Relaxed structures: RuRe4

In RuRe4 at 3 GPa, every Re atom was replaced by Co, Nb or Ta. Each began in the structure of RuRe4, and the atoms and the lattice relaxed at 3 GPa within its symmetry.

RuCo4 (I4/mmm), at 3 GPa, spin-polarized, relaxed in PBE (VASP):
{"group": "I4/mmm", "cell": {"a": 2.547, "c": 17.45}, "sites": [["Co", "4e", 0, 0, 0.2018], ["Co", "4e", 0, 0, 0.3945], ["Ru", "2a", 0, 0, 0]]}

RuTa4 (I4/mmm), at 3 GPa, relaxed in PBE (VASP):
{"group": "I4/mmm", "cell": {"a": 3.219, "c": 16.446}, "sites": [["Ru", "2a", 0, 0, 0], ["Ta", "4e", 0, 0, 0.1997], ["Ta", "4e", 0, 0, 0.4039]]}
